Computed properties of HfTaReZn (F-43m)

HfTaReZn was built from ScTaReZn (F-43m; itself made from Ti2ReZn by substitution) by replacing Sc by Hf.

How was it computed?
PBEsol: plane-wave DFT (VASP), gave the structure
MACE-MPA-0: machine-learned potential, relaxed for itself
r2SCAN: meta-GGA DFT (VASP), at the PBEsol geometry

Computing times, on virtual CPUs of a shared server
Method | k-points | One run
PBEsol (VASP) | 11×11×11 | 42 s on 1 CPU
r2SCAN (VASP) | 11×11×11 | 3.6 min on 1 CPU
MACE-MPA-0 | n/a | under 1 s on 1 CPU
One run is the wall time to compute the 4-atom cell from scratch, at fixed geometry with those k-points, plus any analysis of its bands, orbitals and charges, which differs between methods.

The density of states is a broadened average over interpolated bands, and can be 20% or more from the value at the Fermi level itself. The orbitals' densities at the program's own Fermi level add up to more than the PBEsol density of states. Two such values in three are over 10% too low, and some by half. The Fermi velocity is from interpolated bands, which at times puts it 10 to 20% too low.

Where are the atoms?
data_HfTaReZn
_symmetry_space_group_name_H-M 'F-43m'
_symmetry_Int_Tables_number 216
_cell_length_a 6.419
_cell_length_b 6.419
_cell_length_c 6.419
_cell_angle_alpha 90
_cell_angle_beta 90
_cell_angle_gamma 90
loop_
_atom_site_label
_atom_site_fract_x
_atom_site_fract_y
_atom_site_fract_z
Hf1 0.25 0.25 0.75
Zn1 0 0 0
Ta1 0.25 0.25 0.25
Re1 0 0 0.5

What does the calculation predict?
Formation energy (eV/atom): PBEsol gives −0.162, MACE-MPA-0 gives −0.170
Volume per atom (Å³): PBEsol gives 16.53, MACE-MPA-0 gives 16.72
Bulk modulus (GPa): MACE-MPA-0 gives 173
Density of states at E_F (states/eV per atom): PBEsol gives 0.28, r2SCAN gives 0.21
Mean Fermi velocity (10⁵ m/s): PBEsol gives 3.0, r2SCAN gives 3.3

It has no band gap in PBEsol.

What is known of its stability?
At 0 K, MACE-MPA-0 finds no imaginary vibration in a supercell of 32 atoms.